Magnetic moments of La3YMn4Ge4 (P4mm)

The starting structure is that of La3YMn4Si4 (P4mm), with Si replaced by Ge.

VASP relaxed the atoms and the lattice in PBE, with PBE PAW potentials (Mn_pv, Ge_d, Y_sv, La), a 520 eV cutoff, Gaussian smearing of 0.1 eV and 7×7×2 k-points along the computed cell's own vectors. The spins are collinear and spin–orbit coupling is left out, so no moment has an orbital part. An atom's moment is the part within a sphere round it, so the atoms' moments needn't add up to the cell's. In a test, such moments on V to Ni lay typically 0.2 to 0.4 μB from measured ordered moments. In a test, a search of spin orders like the one below ended with antiparallel spins for three in four known antiferromagnets, and with parallel ones for seven in eight ferromagnets.

Computing times, on virtual CPUs of a shared Intel Xeon server
Method | k-points | Work | Runs | Total CPU time
PBE (VASP) | 7×7×2 | 1 cell of 12 atoms, relaxed | 15 | 21 h
A total includes any relaxation, mostly from another method's geometry, and further runs for band edges, spin states, other properties or references, whose cells and meshes can differ.

The PBE formation energy is against the pure elements, each relaxed by the same method, and has no fitted corrections. In a test on known compounds, such values lay typically 0.05 eV per atom from measured enthalpies, and over 0.18 in one case of ten. It doesn't show whether the crystal is stable against other compounds.

The crystal is tetragonal (P4mm). Its 12-atom cell in JSON:
{"lattice_angstrom": [[4.1926, 0.0, 0.0], [0.0, 4.1926, 0.0], [0.0, 0.0, 14.724]], "species": ["Mn", "Mn", "Mn", "Mn", "Ge", "Ge", "Ge", "Ge", "Y", "La", "La", "La"], "fractional": [[0.5, 0.0, 0.0056], [0.5, 0.0, 0.4963], [0.0, 0.5, 0.0056], [0.0, 0.5, 0.4963], [0.5, 0.5, 0.3939], [0.5, 0.5, 0.9031], [0.0, 0.0, 0.1108], [0.0, 0.0, 0.5976], [0.5, 0.5, 0.1633], [0.5, 0.5, 0.6617], [0.0, 0.0, 0.3315], [0.0, 0.0, 0.8342]]}

Spin moments in μB, in the same order of atoms:
PBE: −3.25 3.16 3.25 −3.16 0.00 0.00 0.00 0.00 0.00 0.00 0.00 0.00

Net spin moment of the 12-atom cell: PBE gives 0.01 μB
Formation energy: PBE gives −0.495 eV/atom
Volume: PBE gives 21.57 Å³ per atom

In PBE the state given has antiparallel spins that cancel, and no gap or one of under 0.1 eV. Its spins started with sizes of 4 μB on Mn. The crystal was first relaxed from a start with parallel spins, and two other patterns of signs were then tried at that geometry. The lower lay 39 meV per atom of Mn below the first state, so it was relaxed in its turn and is the one given. The first had parallel spins, with a net moment of 7.82 μB for this cell. An order that wasn't tried may lie lower. The relaxation kept the symmetry of the atoms and their starting spins. Any distortions of under 0.02 Å were then averaged out.